Relaxed structures: MgCd4O5

The outermost plane of Cd on both faces of a (001) film of MgCd4O5 was replaced by Ca, Zn or Hg. The film has 40 atoms in its cell. They relaxed, at the in-plane lattice that an earlier step gave it.

A (001) film of MgCd4O5, about 9 Å thick, relaxed in PBEsol:
40
Lattice="7.2982 0 0 0 7.2982 0 0 0 19.9145" pbc="T T F"
Cd 2.194 0.723 6.497
O 4.304 1.566 6.49
Cd 6.575 2.194 6.497
O 1.566 2.994 6.49
O 5.732 4.304 6.49
Cd 0.723 5.104 6.497
O 2.994 5.732 6.49
Cd 5.104 6.575 6.497
O 0 0 6.582
Mg 3.649 3.649 6.679
Mg 0 0 8.806
O 2.051 0.657 8.813
Cd 4.365 1.453 8.802
O 6.641 2.051 8.813
Cd 1.453 2.933 8.802
O 3.649 3.649 8.794
Cd 5.845 4.365 8.802
O 0.657 5.248 8.813
Cd 2.933 5.845 8.802
O 5.248 6.641 8.813
O 0 0 11.121
Cd 2.196 0.716 11.113
O 4.306 1.599 11.102
Cd 6.582 2.196 11.113
O 1.599 2.992 11.102
Mg 3.649 3.649 11.108
O 5.7 4.306 11.102
Cd 0.716 5.102 11.113
O 2.992 5.7 11.102
Cd 5.102 6.582 11.113
Mg 0 0 13.235
O 3.649 3.649 13.332
O 2.083 0.655 13.425
Cd 4.372 1.455 13.417
O 6.643 2.083 13.425
Cd 1.455 2.926 13.417
Cd 5.843 4.372 13.417
O 0.655 5.215 13.425
Cd 2.926 5.843 13.417
O 5.215 6.643 13.425

A (001) film of MgCd4O5, about 9 Å thick, relaxed in r2SCAN:
40
Lattice="7.2982 0 0 0 7.2982 0 0 0 19.9145" pbc="T T F"
Cd 2.195 0.726 6.473
O 4.306 1.572 6.476
Cd 6.572 2.195 6.473
O 1.572 2.992 6.476
O 5.727 4.306 6.476
Cd 0.726 5.103 6.473
O 2.992 5.727 6.476
Cd 5.103 6.572 6.473
O 0 0 6.566
Mg 3.649 3.649 6.658
Mg 0 0 8.783
O 2.048 0.655 8.803
Cd 4.367 1.455 8.799
O 6.644 2.048 8.803
Cd 1.455 2.931 8.799
O 3.649 3.649 8.774
Cd 5.843 4.367 8.799
O 0.655 5.251 8.803
Cd 2.931 5.843 8.799
O 5.251 6.644 8.803
O 0 0 11.14
Cd 2.194 0.718 11.115
O 4.304 1.602 11.111
Cd 6.58 2.194 11.115
O 1.602 2.995 11.111
Mg 3.649 3.649 11.131
O 5.697 4.304 11.111
Cd 0.718 5.104 11.115
O 2.995 5.697 11.111
Cd 5.104 6.58 11.115
Mg 0 0 13.257
O 3.649 3.649 13.348
O 2.077 0.657 13.439
Cd 4.376 1.454 13.441
O 6.641 2.077 13.439
Cd 1.454 2.923 13.441
Cd 5.844 4.376 13.441
O 0.657 5.221 13.439
Cd 2.923 5.844 13.441
O 5.221 6.641 13.439

A (001) film of MgCd4O5, about 9 Å thick, with Ca for the outermost Cd, relaxed in PBEsol:
40
Lattice="7.2982 0 0 0 7.2982 0 0 0 19.9349" pbc="T T F"
Ca 2.193 0.757 6.537
O 4.33 1.576 6.518
Ca 6.541 2.193 6.537
O 1.576 2.968 6.518
O 5.722 4.33 6.518
Ca 0.757 5.106 6.537
O 2.968 5.722 6.518
Ca 5.106 6.541 6.537
O 0 0 6.6
Mg 3.649 3.649 6.73
Mg 0 0 8.829
O 2.056 0.655 8.819
Cd 4.367 1.457 8.822
O 6.643 2.056 8.819
Cd 1.457 2.932 8.822
Cd 5.841 4.367 8.822
O 0.655 5.242 8.819
Cd 2.932 5.841 8.822
O 5.242 6.643 8.819
O 3.649 3.649 8.855
O 0 0 11.08
Cd 2.192 0.718 11.112
O 4.304 1.593 11.116
Cd 6.581 2.192 11.112
O 1.593 2.994 11.116
Mg 3.649 3.649 11.106
O 5.705 4.304 11.116
Cd 0.718 5.106 11.112
O 2.994 5.705 11.116
Cd 5.106 6.581 11.112
Mg 0 0 13.205
O 3.649 3.649 13.335
O 2.073 0.681 13.417
Ca 4.406 1.457 13.398
O 6.617 2.073 13.417
Ca 1.457 2.892 13.398
Ca 5.842 4.406 13.398
O 0.681 5.225 13.417
Ca 2.892 5.842 13.398
O 5.225 6.617 13.417

A (001) film of MgCd4O5, about 9 Å thick, with Ca for the outermost Cd, relaxed in r2SCAN:
40
Lattice="7.2982 0 0 0 7.2982 0 0 0 19.9349" pbc="T T F"
Ca 2.195 0.754 6.5
O 4.329 1.583 6.5
Ca 6.544 2.195 6.5
O 1.583 2.969 6.5
O 5.715 4.329 6.5
Ca 0.754 5.103 6.5
O 2.969 5.715 6.5
Ca 5.103 6.544 6.5
O 0 0 6.576
Mg 3.649 3.649 6.706
Mg 0 0 8.802
O 2.054 0.654 8.806
Cd 4.368 1.459 8.82
O 6.645 2.054 8.806
Cd 1.459 2.93 8.82
O 3.649 3.649 8.834
Cd 5.839 4.368 8.82
O 0.654 5.244 8.806
Cd 2.93 5.839 8.82
O 5.244 6.645 8.806
O 0 0 11.101
Cd 2.19 0.719 11.115
O 4.303 1.595 11.129
Cd 6.579 2.19 11.115
O 1.595 2.996 11.129
Mg 3.649 3.649 11.133
O 5.703 4.303 11.129
Cd 0.719 5.108 11.115
O 2.996 5.703 11.129
Cd 5.108 6.579 11.115
Mg 0 0 13.229
O 2.066 0.68 13.435
Ca 4.403 1.454 13.435
O 6.618 2.066 13.435
Ca 1.454 2.895 13.435
O 3.649 3.649 13.359
Ca 5.844 4.403 13.435
O 0.68 5.232 13.435
Ca 2.895 5.844 13.435
O 5.232 6.618 13.435

A (001) film of MgCd4O5, about 9 Å thick, with Zn for the outermost Cd, relaxed in PBEsol:
40
Lattice="7.2982 0 0 0 7.2982 0 0 0 19.9349" pbc="T T F"
O 3.917 1.429 6.609
O 1.429 3.382 6.609
O 5.87 3.917 6.609
O 3.382 5.87 6.609
O 0 0 6.682
Mg 3.649 3.649 6.687
Zn 2.262 0.305 6.756
Zn 6.993 2.262 6.756
Zn 0.305 5.037 6.756
Zn 5.037 6.993 6.756
Mg 0 0 8.812
O 2.022 0.637 8.796
Cd 4.355 1.492 8.833
O 6.662 2.022 8.796
Cd 1.492 2.943 8.833
O 3.649 3.649 8.839
Cd 5.806 4.355 8.833
O 0.637 5.277 8.796
Cd 2.943 5.806 8.833
O 5.277 6.662 8.796
O 0 0 11.096
Cd 2.157 0.706 11.102
O 4.286 1.627 11.139
Cd 6.592 2.157 11.102
O 1.627 3.012 11.139
Mg 3.649 3.649 11.123
O 5.671 4.286 11.139
Cd 0.706 5.141 11.102
O 3.012 5.671 11.139
Cd 5.141 6.592 11.102
Mg 0 0 13.247
Zn 3.954 1.387 13.179
Zn 1.387 3.344 13.179
Zn 5.911 3.954 13.179
Zn 3.344 5.911 13.179
O 2.22 0.268 13.326
O 7.031 2.22 13.326
O 3.649 3.649 13.252
O 0.268 5.078 13.326
O 5.078 7.031 13.326

A (001) film of MgCd4O5, about 9 Å thick, with Zn for the outermost Cd, relaxed in r2SCAN:
40
Lattice="7.2982 0 0 0 7.2982 0 0 0 19.9349" pbc="T T F"
O 3.931 1.43 6.602
O 1.43 3.367 6.602
O 5.869 3.931 6.602
O 3.367 5.869 6.602
O 0 0 6.667
Zn 2.266 0.321 6.737
Zn 6.978 2.266 6.737
Mg 3.649 3.649 6.67
Zn 0.321 5.032 6.737
Zn 5.032 6.978 6.737
Mg 0 0 8.786
O 2.022 0.629 8.785
Cd 4.36 1.495 8.833
O 6.669 2.022 8.785
Cd 1.495 2.938 8.833
O 3.649 3.649 8.831
Cd 5.803 4.36 8.833
O 0.629 5.276 8.785
Cd 2.938 5.803 8.833
O 5.276 6.669 8.785
O 0 0 11.104
Cd 2.154 0.711 11.102
Cd 6.587 2.154 11.102
Mg 3.649 3.649 11.148
Cd 0.711 5.144 11.102
Cd 5.144 6.587 11.102
O 4.278 1.627 11.15
O 1.627 3.02 11.15
O 5.671 4.278 11.15
O 3.02 5.671 11.15
Zn 3.97 1.383 13.198
Zn 1.383 3.329 13.198
Zn 5.915 3.97 13.198
Zn 3.329 5.915 13.198
Mg 0 0 13.265
O 2.22 0.282 13.333
O 7.016 2.22 13.333
O 3.649 3.649 13.268
O 0.282 5.079 13.333
O 5.079 7.016 13.333

A (001) film of MgCd4O5, about 9 Å thick, with Hg for the outermost Cd, relaxed in PBEsol:
40
Lattice="7.2982 0 0 0 7.2982 0 0 0 19.9349" pbc="T T F"
Hg 2.126 0.737 6.359
Hg 6.561 2.126 6.359
Hg 0.737 5.173 6.359
Hg 5.173 6.561 6.359
O 0 0 6.467
O 4.02 1.605 6.469
O 1.605 3.278 6.469
O 5.693 4.02 6.469
O 3.278 5.693 6.469
Mg 3.649 3.649 6.67
Cd 4.363 1.429 8.769
Cd 1.429 2.935 8.769
O 3.649 3.649 8.786
Cd 5.869 4.363 8.769
Cd 2.935 5.869 8.769
O 2.023 0.656 8.86
O 6.642 2.023 8.86
O 0.656 5.275 8.86
O 5.275 6.642 8.86
Mg 0 0 8.991
Mg 3.649 3.649 10.944
O 0 0 11.149
O 4.305 1.626 11.074
O 1.626 2.993 11.074
O 5.672 4.305 11.074
O 2.993 5.672 11.074
Cd 2.22 0.714 11.166
Cd 6.584 2.22 11.166
Cd 0.714 5.078 11.166
Cd 5.078 6.584 11.166
Mg 0 0 13.265
O 2.044 0.371 13.466
O 6.927 2.044 13.466
O 3.649 3.649 13.468
O 0.371 5.254 13.466
O 5.254 6.927 13.466
Hg 4.386 1.524 13.576
Hg 1.524 2.912 13.576
Hg 5.775 4.386 13.576
Hg 2.912 5.775 13.576

A (001) film of MgCd4O5, about 9 Å thick, with Hg for the outermost Cd, relaxed in r2SCAN:
40
Lattice="7.2982 0 0 0 7.2982 0 0 0 19.9349" pbc="T T F"
O 0 0 6.321
Hg 2.117 0.749 6.312
Hg 6.549 2.117 6.312
Hg 0.749 5.181 6.312
Hg 5.181 6.549 6.312
O 3.998 1.615 6.457
O 1.615 3.3 6.457
O 5.684 3.998 6.457
O 3.3 5.684 6.457
Mg 3.649 3.649 6.658
Cd 4.365 1.424 8.763
Cd 1.424 2.933 8.763
O 3.649 3.649 8.776
Cd 5.874 4.365 8.763
Cd 2.933 5.874 8.763
O 2.014 0.655 8.851
O 6.643 2.014 8.851
O 0.655 5.285 8.851
O 5.285 6.643 8.851
Mg 0 0 9.024
Mg 3.649 3.649 10.911
O 4.304 1.636 11.084
O 1.636 2.994 11.084
O 5.663 4.304 11.084
O 2.994 5.663 11.084
O 0 0 11.159
Cd 2.225 0.716 11.172
Cd 6.582 2.225 11.172
Cd 0.716 5.074 11.172
Cd 5.074 6.582 11.172
Mg 0 0 13.277
O 2.035 0.349 13.478
O 6.949 2.035 13.478
O 0.349 5.264 13.478
O 5.264 6.949 13.478
Hg 4.398 1.532 13.623
Hg 1.532 2.9 13.623
O 3.649 3.649 13.614
Hg 5.766 4.398 13.623
Hg 2.9 5.766 13.623
